Relaxed structures: AlGaO3

In AlGaO3, every O atom was replaced by S or Se. Each began in the structure of AlGaO3, and the atoms and the lattice relaxed within its symmetry.

AlGaSe3 (C2/m), unstable to distortion according to a learned potential, relaxed in PBEsol (VASP):
{"group": "C2/m", "cell": {"a": 16.402, "b": 3.818, "c": 7.359, "beta": 102.66}, "sites": [["Al", "4i", 0.0881, 0, 0.8036], ["Ga", "4i", 0.1625, 0.5, 0.3134], ["Se", "4i", 0.001, 0.5, 0.7482], ["Se", "4i", 0.1708, 0, 0.562], ["Se", "4i", 0.1847, 0, 0.1021]]}
